Cubic Sr3NCl3 from first principles

Sr3NCl3 was derived from Ca3PF3 (Pm-3m; itself made from Mg3NF3 by substitution) by replacing F by Cl, then replacing Ca by Sr, then replacing P by N.

PBEsol: plane-wave DFT (Quantum ESPRESSO), gave the structure
HSE03: hybrid DFT (VASP), at the PBEsol geometry
PET-OMat-S+D3(BJ): machine-learned potential, relaxed for itself
r2SCAN: meta-GGA DFT (Quantum ESPRESSO), at the PBEsol geometry

Computing times, on virtual CPUs of a shared server
Method | k-points | One run
PBEsol (Quantum ESPRESSO) | 4×4×4 | 97 s on 1 CPU
r2SCAN (Quantum ESPRESSO) | 4×4×4 | 5.1 min on 2 CPUs
HSE03 (VASP) | 2×2×2 | not given
PET-OMat-S+D3(BJ) | n/a | under 1 s on 1 CPU
One run is the wall time to compute the 7-atom cell from scratch, at fixed geometry with those k-points, plus any analysis of its bands, orbitals and charges, which differs between methods.

A machine-learned potential finds that this structure, once disturbed, distorts and gains at least 29 meV per atom.

Band gap (eV): PBEsol gives 1.11, HSE03 gives 1.78, r2SCAN gives 1.50
Formation energy (eV/atom): PBEsol gives −1.837, PET-OMat-S+D3(BJ) gives −2.004
Volume per atom (Å³): PBEsol gives 25.89, PET-OMat-S+D3(BJ) gives 26.35
Bulk modulus (GPa): PBEsol gives 47, PET-OMat-S+D3(BJ) gives 45
Harmonic-mean electron mass (m_e): PBEsol gives 0.433, r2SCAN gives 0.451
Harmonic-mean hole mass (m_e): PBEsol gives 0.53, r2SCAN gives 0.59

In PBEsol the gap is direct; the valence edge is mainly N p; the conduction edge is mainly Sr d.

At 0 K, PBEsol finds it unstable, with imaginary vibration at the zone centre (down to 120i cm⁻¹).

The crystal is cubic (Pm-3m). Its primitive cell in fractional coordinates:
a, b, c = 5.659, 5.659, 5.659 Å; α, β, γ = 90°, 90°, 90°
Cl 0 0.5 0
Cl 0 0 0.5
Cl 0.5 0 0
N 0.5 0.5 0.5
Sr 0.5 0 0.5
Sr 0.5 0.5 0
Sr 0 0.5 0.5

Sr has 4 Cl at 2.83 and 2 N at 2.83 Å.